Relaxed structures: In7P6Sb

In In7P6Sb, every In atom was replaced by Al or Ga. Each began in the structure of In7P6Sb, and the atoms and the lattice relaxed within its symmetry.

In7P6Sb (Cm), relaxed in PBEsol (VASP):
{"group": "Cm", "cell": {"a": 13.985, "b": 4.222, "c": 12.65, "beta": 95.68}, "sites": [["In", "2a", 0.071, 0.5, 0.2865], ["In", "2a", 0.1442, 0, 0.5639], ["In", "2a", 0.2175, 0.5, 0.8379], ["In", "2a", 0.2892, 0, 0.16], ["In", "2a", 0.3596, 0.5, 0.4349], ["In", "2a", 0.4334, 0, 0.7135], ["In", "2a", 0.4851, 0.5, 0.0028], ["P", "2a", 0.0345, 0, 0.39], ["P", "2a", 0.1072, 0.5, 0.6665], ["P", "2a", 0.2503, 0.5, 0.2612], ["P", "2a", 0.3239, 0, 0.5387], ["P", "2a", 0.3958, 0.5, 0.8165], ["P", "2a", 0.4609, 0, 0.1121], ["Sb", "2a", 0.1774, 0, 0.9655]]}

Al7P6Sb (Cm), relaxed in PBEsol (VASP):
{"group": "Cm", "cell": {"a": 13.041, "b": 3.936, "c": 11.803, "beta": 95.69}, "sites": [["Al", "2a", 0.0711, 0.5, 0.2868], ["Al", "2a", 0.1441, 0, 0.5634], ["Al", "2a", 0.2183, 0.5, 0.8352], ["Al", "2a", 0.2903, 0, 0.1624], ["Al", "2a", 0.3596, 0.5, 0.4352], ["Al", "2a", 0.4334, 0, 0.713], ["Al", "2a", 0.4829, 0.5, 0.0032], ["P", "2a", 0.0344, 0, 0.3899], ["P", "2a", 0.1068, 0.5, 0.6652], ["P", "2a", 0.2503, 0.5, 0.2625], ["P", "2a", 0.324, 0, 0.5388], ["P", "2a", 0.3965, 0.5, 0.8158], ["P", "2a", 0.4609, 0, 0.1129], ["Sb", "2a", 0.1773, 0, 0.9657]]}

Ga7P6Sb (Cm), relaxed in PBEsol (VASP):
{"group": "Cm", "cell": {"a": 12.953, "b": 3.912, "c": 11.723, "beta": 95.71}, "sites": [["Ga", "2a", 0.0713, 0.5, 0.2864], ["Ga", "2a", 0.1439, 0, 0.5638], ["Ga", "2a", 0.2178, 0.5, 0.8362], ["Ga", "2a", 0.2901, 0, 0.1614], ["Ga", "2a", 0.3595, 0.5, 0.4351], ["Ga", "2a", 0.4333, 0, 0.7135], ["Ga", "2a", 0.484, 0.5, 0.0029], ["P", "2a", 0.0346, 0, 0.3899], ["P", "2a", 0.107, 0.5, 0.6663], ["P", "2a", 0.2506, 0.5, 0.2617], ["P", "2a", 0.3239, 0, 0.5389], ["P", "2a", 0.3956, 0.5, 0.8164], ["P", "2a", 0.4607, 0, 0.1124], ["Sb", "2a", 0.1777, 0, 0.965]]}

Ga7P6Sb (Cm), held on the lattice of In7P6Sb, relaxed in r2SCAN (VASP):
{"group": "Cm", "cell": {"a": 14.051, "b": 4.241, "c": 12.708, "beta": 95.68}, "sites": [["Ga", "2a", 0.072, 0.5, 0.2888], ["Ga", "2a", 0.1434, 0, 0.5662], ["Ga", "2a", 0.2174, 0.5, 0.8381], ["Ga", "2a", 0.2916, 0, 0.1594], ["Ga", "2a", 0.3584, 0.5, 0.4326], ["Ga", "2a", 0.4305, 0, 0.7113], ["Ga", "2a", 0.4865, 0.5, 0.0024], ["P", "2a", 0.0358, 0, 0.3926], ["P", "2a", 0.1076, 0.5, 0.6694], ["P", "2a", 0.2519, 0.5, 0.26], ["P", "2a", 0.3231, 0, 0.5367], ["P", "2a", 0.3929, 0.5, 0.8161], ["P", "2a", 0.4606, 0, 0.1132], ["Sb", "2a", 0.1783, 0, 0.9632]]}

Ga7P6Sb (Cm), held on the lattice of In7P6Sb, relaxed in PBEsol (VASP):
{"group": "Cm", "cell": {"a": 13.985, "b": 4.222, "c": 12.65, "beta": 95.68}, "sites": [["Ga", "2a", 0.0719, 0.5, 0.2887], ["Ga", "2a", 0.1435, 0, 0.5661], ["Ga", "2a", 0.2176, 0.5, 0.8378], ["Ga", "2a", 0.2914, 0, 0.1595], ["Ga", "2a", 0.3584, 0.5, 0.4328], ["Ga", "2a", 0.4308, 0, 0.7115], ["Ga", "2a", 0.4861, 0.5, 0.0025], ["P", "2a", 0.0357, 0, 0.3925], ["P", "2a", 0.1076, 0.5, 0.6693], ["P", "2a", 0.2517, 0.5, 0.26], ["P", "2a", 0.3231, 0, 0.5368], ["P", "2a", 0.3932, 0.5, 0.8162], ["P", "2a", 0.4607, 0, 0.1131], ["Sb", "2a", 0.1783, 0, 0.9632]]}
